Relaxed structures: Ti2GaAl

Biaxial strain was applied to Ti2GaAl in the (001) plane. Positive strain is tensile. The atoms and the rest of the lattice relaxed, so that the only stress is the imposed one.

Ti2GaAl (P4/mmm), +0.75% biaxial strain in the (001) plane, relaxed in PBE (GPAW):
{"group": "P4/mmm", "cell": {"a": 2.847, "c": 7.966}, "sites": [["Al", "1b", 0, 0, 0.5], ["Ga", "1a", 0, 0, 0], ["Ti", "2h", 0.5, 0.5, 0.246]]}

Ti2GaAl (P4/mmm), +1.5% biaxial strain in the (001) plane, relaxed in PBE (GPAW):
{"group": "P4/mmm", "cell": {"a": 2.869, "c": 7.902}, "sites": [["Al", "1b", 0, 0, 0.5], ["Ga", "1a", 0, 0, 0], ["Ti", "2h", 0.5, 0.5, 0.246]]}

Ti2GaAl (P4/mmm), +2.25% biaxial strain in the (001) plane, relaxed in PBE (GPAW):
{"group": "P4/mmm", "cell": {"a": 2.89, "c": 7.832}, "sites": [["Al", "1b", 0, 0, 0.5], ["Ga", "1a", 0, 0, 0], ["Ti", "2h", 0.5, 0.5, 0.246]]}

Ti2GaAl (P4/mmm), +2.25% biaxial strain in the (001) plane, other dimensions held, relaxed in PBE (GPAW):
{"group": "P4/mmm", "cell": {"a": 2.89, "c": 8.025}, "sites": [["Al", "1b", 0, 0, 0.5], ["Ga", "1a", 0, 0, 0], ["Ti", "2h", 0.5, 0.5, 0.2456]]}
